Relaxed structures: In2PSb

Films of In2PSb with (11-20) faces were cut to different thicknesses. Each has the bulk's composition, and bare surfaces. The in-plane lattice was held at the bulk's, and all atoms relaxed.

The (11-20) surface of In2PSb (P3m1), 4.4 Å film, relaxed in r2SCAN (VASP):
8
Lattice="7.2591 0 0 0 7.6064 0 0 0 15.22" pbc="T T F"
Sb 4.66 6.235 6.024
P 1.062 3.903 6.536
In 7.189 6.042 7.217
In 3.423 4.104 7.349
In 3.423 0.3 7.871
In 7.189 2.239 8.003
P 1.062 0.099 8.684
Sb 4.66 2.432 9.196

The (11-20) surface of In2PSb (P3m1), 6.7 Å film, relaxed in r2SCAN (VASP):
12
Lattice="7.2591 0 0 0 7.6064 0 0 0 17.4399" pbc="T T F"
Sb 4.563 6.584 6.122
P 0.954 3.71 6.488
In 3.385 4.176 6.871
In 7.159 5.947 6.994
Sb 4.675 2.472 8.72
In 0.32 2.555 8.72
In 3.623 7.42 8.72
P 1.002 7.572 8.72
In 7.159 5.947 10.446
In 3.385 4.176 10.569
P 0.954 3.71 10.952
Sb 4.563 6.584 11.318

The (11-20) surface of In2PSb (P3m1), 8.9 Å film, relaxed in r2SCAN (VASP):
16
Lattice="7.2591 0 0 0 7.6064 0 0 0 19.6599" pbc="T T F"
Sb 4.567 6.505 6.003
P 0.941 3.77 6.618
In 3.366 4.223 7.038
In 7.078 5.969 7.145
In 3.571 7.495 8.482
In 0.259 2.526 8.736
P 0.99 7.599 8.738
Sb 4.636 2.482 8.818
Sb 4.636 6.285 10.842
P 0.99 3.795 10.922
In 0.259 6.329 10.924
In 3.571 3.692 11.178
In 7.078 2.166 12.515
In 3.366 0.419 12.622
P 0.941 7.573 13.042
Sb 4.567 2.701 13.657
